Triclinic GaPOSe3 from first principles

This crystal was derived from GaPOS3 (P1) by replacing S by Se.

Our DFT code relaxed the cell in r2SCAN, with our DFT code's soft PAW datasets, plane waves to 500 eV, Gaussian smearing of 0.02 eV. That geometry also served for the hybrid HSE06 (VASP). A copy was also relaxed with PBEsol (our DFT code) and the machine-learned potential MACE-MPA-0.

Computing times, on virtual CPUs of a shared AMD EPYC server
Method | k-points | One run
r2SCAN (our DFT code) | 6×6×7 | 2.5 min on 1 CPU
PBEsol (our DFT code) | 6×6×7 | 94 s on 1 CPU
r2SCAN+D3(BJ) (our DFT code) | 6×6×7 | 1.9 min on 1 CPU
TASK (VASP) | 6×6×7 | not given
HSE06 (VASP) | 3×3×4 | not given
MN12-SX (VASP) | 3×3×4 | not given
MACE-MPA-0 | n/a | under 1 s on 1 CPU
One run is the wall time to compute the 6-atom cell from scratch, at fixed geometry with those k-points, plus any analysis of its bands, orbitals and charges, which differs between methods.

The formation energy's elemental references include orthorhombic P.

The crystal is triclinic (P1). Its primitive cell in fractional coordinates:
a, b, c = 5.494, 6.012, 5.872 Å; α, β, γ = 120.26°, 114.48°, 91.11°
O 0.8638 0.0204 0.2647
P 0.7713 0.2348 0.4755
Se 0.1344 0.6038 0.7888
Se 0.4163 0.3526 0.2525
Se 0.6241 0.1036 0.6982
Ga 0.9947 0.0005 0.0003

Ga has 1 O at 1.92 and 3 Se at 2.39 to 2.42 Å; P has 1 O at 1.55 and 3 Se at 2.21 to 2.23 Å.

Property | r2SCAN | HSE06 | PBEsol | MACE-MPA-0
Band gap (eV) | 2.40 | 3.06 | 1.87 | n/a
Formation energy (eV/atom) | −0.763 | n/a | −0.664 | −0.708
Volume per atom (Å³) | 24.31 | n/a | 23.42 | 25.33
Mean static permittivity | 8.0 | n/a | 9.5 | n/a
Bulk modulus (GPa) | n/a | n/a | 22 | 22
Harmonic-mean electron mass (m_e) | n/a | n/a | 0.917 | n/a

In r2SCAN the gap is indirect; the valence edge is mainly Se p; the conduction edge is mainly Se p and P s.

At 0 K, r2SCAN finds no imaginary vibration at the zone centre, though MACE-MPA-0 finds a vibration that is very soft or unstable.